Relaxed structures: Hf3Mn2Pd

Biaxial strain was applied to Hf3Mn2Pd in the (110) plane. Positive strain is tensile. The atoms and the rest of the lattice relaxed, so that the only stress is the imposed one.

Hf3Mn2Pd (P4/mmm), relaxed in PBEsol (GPAW):
{"group": "P4/mmm", "cell": {"a": 3.17, "c": 9.576}, "sites": [["Hf", "1a", 0, 0, 0], ["Hf", "2g", 0, 0, 0.3175], ["Mn", "2h", 0.5, 0.5, 0.1684], ["Pd", "1d", 0.5, 0.5, 0.5]]}

Hf3Mn2Pd (P4/mmm), -2% biaxial strain in the (110) plane, relaxed in r2SCAN (VASP):
{"group": "Cmmm", "cell": {"a": 4.42, "b": 4.592, "c": 9.407}, "sites": [["Hf", "2a", 0, 0, 0], ["Hf", "4k", 0, 0, 0.3182], ["Mn", "4l", 0, 0.5, 0.1695], ["Pd", "2c", 0, 0.5, 0.5]]}

Hf3Mn2Pd (P4/mmm), -2% biaxial strain in the (110) plane, relaxed in PBEsol (GPAW):
{"group": "Cmmm", "cell": {"a": 4.393, "b": 4.575, "c": 9.384}, "sites": [["Hf", "2a", 0, 0, 0], ["Hf", "4k", 0, 0, 0.3189], ["Mn", "4l", 0, 0.5, 0.1688], ["Pd", "2c", 0, 0.5, 0.5]]}

Hf3Mn2Pd (P4/mmm), -1% biaxial strain in the (110) plane, relaxed in r2SCAN (VASP):
{"group": "Cmmm", "cell": {"a": 4.465, "b": 4.551, "c": 9.503}, "sites": [["Hf", "2a", 0, 0, 0], ["Hf", "4k", 0, 0, 0.3174], ["Mn", "4l", 0, 0.5, 0.1694], ["Pd", "2c", 0, 0.5, 0.5]]}

Hf3Mn2Pd (P4/mmm), -1% biaxial strain in the (110) plane, relaxed in PBEsol (GPAW):
{"group": "Cmmm", "cell": {"a": 4.438, "b": 4.528, "c": 9.48}, "sites": [["Hf", "2a", 0, 0, 0], ["Hf", "4k", 0, 0, 0.3182], ["Mn", "4l", 0, 0.5, 0.1687], ["Pd", "2c", 0, 0.5, 0.5]]}

Hf3Mn2Pd (P4/mmm), +1% biaxial strain in the (110) plane, relaxed in r2SCAN (VASP):
{"group": "Cmmm", "cell": {"a": 4.471, "b": 4.555, "c": 9.695}, "sites": [["Hf", "2a", 0, 0, 0], ["Hf", "4k", 0, 0, 0.3159], ["Mn", "4l", 0, 0.5, 0.1687], ["Pd", "2c", 0, 0.5, 0.5]]}

Hf3Mn2Pd (P4/mmm), +1% biaxial strain in the (110) plane, relaxed in PBEsol (GPAW):
{"group": "Cmmm", "cell": {"a": 4.438, "b": 4.528, "c": 9.672}, "sites": [["Hf", "2a", 0, 0, 0], ["Hf", "4k", 0, 0, 0.3167], ["Mn", "4l", 0, 0.5, 0.1681], ["Pd", "2c", 0, 0.5, 0.5]]}

Hf3Mn2Pd (P4/mmm), +2% biaxial strain in the (110) plane, relaxed in r2SCAN (VASP):
{"group": "Cmmm", "cell": {"a": 4.432, "b": 4.601, "c": 9.791}, "sites": [["Hf", "2a", 0, 0, 0], ["Hf", "4k", 0, 0, 0.3154], ["Mn", "4l", 0, 0.5, 0.1688], ["Pd", "2c", 0, 0.5, 0.5]]}

Hf3Mn2Pd (P4/mmm), +2% biaxial strain in the (110) plane, relaxed in PBEsol (GPAW):
{"group": "Cmmm", "cell": {"a": 4.394, "b": 4.573, "c": 9.767}, "sites": [["Hf", "2a", 0, 0, 0], ["Hf", "4k", 0, 0, 0.316], ["Mn", "4l", 0, 0.5, 0.1675], ["Pd", "2c", 0, 0.5, 0.5]]}

Hf3Mn2Pd (P4/mmm), +2% biaxial strain in the (110) plane, other dimensions held, relaxed in r2SCAN (VASP):
{"group": "Cmmm", "cell": {"a": 4.51, "b": 4.601, "c": 9.791}, "sites": [["Hf", "2a", 0, 0, 0], ["Hf", "4k", 0, 0, 0.3156], ["Mn", "4l", 0, 0.5, 0.1692], ["Pd", "2c", 0, 0.5, 0.5]]}

Hf3Mn2Pd (P4/mmm), +2% biaxial strain in the (110) plane, other dimensions held, relaxed in PBEsol (GPAW):
{"group": "Cmmm", "cell": {"a": 4.483, "b": 4.573, "c": 9.767}, "sites": [["Hf", "2a", 0, 0, 0], ["Hf", "4k", 0, 0, 0.3163], ["Mn", "4l", 0, 0.5, 0.1682], ["Pd", "2c", 0, 0.5, 0.5]]}
